Relaxed structures: Pb3CdS4

The amount of Sb in Pb3CdS4 was varied, by putting it in place of one Pb atom (site 2 of 2) in cells of 32 and 16 atoms. In each cell the atoms and the lattice relaxed.

Pb3CdS4 (Pmmm), relaxed in PBE (VASP):
{"group": "Pmmm", "cell": {"a": 4.14, "b": 5.926, "c": 8.331}, "sites": [["Cd", "1c", 0, 0, 0.5], ["Pb", "1a", 0, 0, 0], ["Pb", "2t", 0.5, 0.5, 0.256], ["S", "1e", 0, 0.5, 0], ["S", "1g", 0, 0.5, 0.5], ["S", "2s", 0.5, 0, 0.2727]]}

Pb3CdS4 (Pmmm), relaxed in PW91 (SIESTA):
{"group": "Pmmm", "cell": {"a": 4.159, "b": 5.943, "c": 8.362}, "sites": [["Cd", "1c", 0, 0, 0.5], ["Pb", "1a", 0, 0, 0], ["Pb", "2t", 0.5, 0.5, 0.2558], ["S", "1e", 0, 0.5, 0], ["S", "1g", 0, 0.5, 0.5], ["S", "2s", 0.5, 0, 0.2735]]}

Sb substituting for Pb (site 2 of 2) in Pb3CdS4 (Pmmm), 8.33% Sb, relaxed in PBE (VASP):
32
Lattice="8.2491 -5.9653 -0.0233 -8.2491 -5.9653 -0.0233 0 5.9325 -8.2974" pbc="T T T"
Pb -4.149 -0.027 -8.273
Pb 0.024 -0.027 -8.273
S -4.131 2.928 -8.307
S 0.007 2.928 -8.307
Pb 6.187 -2.968 -6.272
Pb -6.147 -2.969 -6.236
Pb -2.062 -3.025 -6.205
Pb 2.023 -2.969 -6.236
S -2.062 -6.041 -6.117
S 2.148 -6.012 -6.085
S 1.976 -0.047 -6.062
S -2.062 -0.052 -6.03
Cd 0.028 -5.936 -4.239
Cd 4.128 -5.736 -4.185
S -4.115 -3.265 -4.176
S -0.009 -3.265 -4.176
Cd 4.096 0.029 -4.216
Cd -0.004 0.229 -4.162
S -0.108 -8.886 -4.094
S 4.232 -2.921 -4.071
S -2.062 -6.252 -2.26
S 2.132 -6.009 -2.297
S -2.062 -0.075 -2.263
S 1.992 -0.044 -2.273
Sb -2.062 -8.808 -2.227
Pb -2.062 -2.936 -2.174
Pb -6.152 -2.973 -2.132
Pb 2.028 -2.973 -2.132
S -0.023 -8.958 -0.075
Pb 4.131 -5.944 -0.081
S 4.148 -2.993 -0.052
Pb -0.006 0.021 -0.057

Sb substituting for Pb (site 2 of 2) in Pb3CdS4 (Pmmm), 8.33% Sb, relaxed in r2SCAN (VASP):
32
Lattice="8.1737 -5.8938 -0.0265 -8.1737 -5.8938 -0.0265 0 5.8568 -8.2433" pbc="T T T"
S -4.106 -2.971 -8.277
S 0.019 -2.971 -8.277
Pb -4.111 -0.042 -8.235
Pb 0.024 -0.042 -8.235
Pb -2.043 -2.985 -6.184
Pb 6.13 -2.954 -6.238
Pb -6.116 -2.941 -6.194
Pb 2.029 -2.941 -6.194
S -2.043 -5.955 -6.067
S 2.103 -5.921 -6.055
S -2.043 -0.048 -6.009
S 1.983 -0.028 -6.029
Cd -4.117 -5.828 -4.214
Cd 0.03 -5.828 -4.214
Cd 4.094 -5.8 -4.164
S -4.084 -3.116 -4.154
S -0.003 -3.116 -4.154
S -0.123 -8.828 -4.069
Cd -0.007 0.093 -4.137
S 4.21 -2.934 -4.043
Sb -2.043 -8.725 -2.268
S -2.043 -6.168 -2.275
S 2.083 -5.926 -2.285
S 2.004 -0.033 -2.258
Pb -2.043 -2.946 -2.153
S -2.043 -0.109 -2.249
Pb -6.112 -2.944 -2.117
Pb 2.025 -2.944 -2.117
Pb 4.098 -5.875 -0.077
Pb -0.011 0.019 -0.051
S 4.08 -8.833 -0.046
S 0.007 -2.939 -0.019

Sb substituting for Pb (site 2 of 2) in Pb3CdS4 (Pmmm), 8.33% Sb, relaxed in PW91 (SIESTA):
32
Lattice="8.2855 -5.9625 -0.0152 -8.2855 -5.9625 -0.0152 0 5.9411 -8.3402" pbc="T T T"
Pb -4.165 -0.012 -8.326
Pb 0.022 -0.012 -8.326
Pb 6.214 -2.971 -6.27
Pb -6.185 -2.975 -6.237
Pb -2.071 -3.01 -6.222
Pb 2.042 -2.975 -6.237
S -2.071 -6.012 -6.136
S 2.144 -5.994 -6.103
S 1.999 -0.032 -6.087
S -2.071 -0.031 -6.047
S -0.06 -8.88 -4.152
Cd 0.018 -5.946 -4.217
Cd 4.15 -5.775 -4.192
S -4.133 -3.238 -4.189
S -0.01 -3.238 -4.189
Cd 4.125 0.017 -4.202
Cd -0.007 0.187 -4.177
S 4.203 -2.918 -4.137
S -2.071 -6.192 -2.272
S 2.131 -5.995 -2.304
S -2.071 -0.002 -2.273
S 2.012 -0.033 -2.289
Sb -2.071 -8.844 -2.177
Pb -2.071 -2.931 -2.159
Pb -6.19 -2.979 -2.147
Pb 2.047 -2.979 -2.147
S -0.066 -8.946 -0.105
S 4.209 -2.984 -0.09
Pb 4.142 -5.953 -0.034
S -4.147 -2.994 -0.015
S 0.005 -2.994 -0.015
Pb 0 0.009 -0.019

Sb substituting for Pb (site 2 of 2) in Pb3CdS4 (Pmmm), 16.7% Sb, relaxed in PBE (VASP):
16
Lattice="4.1059 -5.9103 0 4.1059 5.9103 0 -4.1059 0 8.2989" pbc="T T T"
Pb 0 0 0.001
Pb 4.106 0 0.001
Pb 2.053 -2.955 2.117
Pb 2.053 2.955 2.081
S 2.053 0 2.263
S 6.159 0 2.263
Cd 0 0 4.134
Cd 4.106 0 4.134
S 0.107 2.955 4.235
S 3.998 2.955 4.235
S -2.053 -0.099 6.071
S 2.053 0.099 6.071
Sb 2.053 2.955 6.13
Pb 2.053 -2.955 6.19
S -0.105 -2.955 8.232
S 0.105 2.955 8.232

Sb substituting for Pb (site 2 of 2) in Pb3CdS4 (Pmmm), 16.7% Sb, relaxed in r2SCAN (VASP):
16
Lattice="4.0606 -5.8648 0 4.0606 5.8648 0 -4.0606 0 8.2578" pbc="T T T"
Pb 2.03 -2.932 2.108
Pb 2.03 2.932 2.056
S 2.03 -0.001 2.253
S 6.091 0.001 2.253
Cd 0 0 4.113
Cd 4.061 0 4.113
S 0.107 2.932 4.215
S 3.954 2.932 4.215
S -2.03 -0.078 6.034
S 2.03 0.078 6.034
Sb 2.03 2.932 6.083
Pb 2.03 -2.932 6.164
S -0.094 -2.932 8.216
S 0.094 2.932 8.216
Pb 0 0 8.254
Pb 4.061 0 8.254

Sb substituting for Pb (site 2 of 2) in Pb3CdS4 (Pmmm), 16.7% Sb, relaxed in PW91 (SIESTA):
16
Lattice="4.1242 -5.9301 0 4.1242 5.9301 0 -4.1242 0 8.3439" pbc="T T T"
Pb 0 0 0.008
Pb 4.124 0 0.008
Pb 2.062 -2.965 2.143
Pb 2.062 2.965 2.091
S 2.062 0.001 2.281
S 6.186 -0.001 2.281
Cd 0 0 4.164
Cd 4.124 0 4.164
S 0.092 2.965 4.237
S 4.032 2.965 4.237
S -2.062 -0.086 6.097
S 2.062 0.086 6.097
Pb 2.062 -2.965 6.221
Sb 2.062 2.965 6.176
S -0.1 -2.965 8.273
S 0.1 2.965 8.273
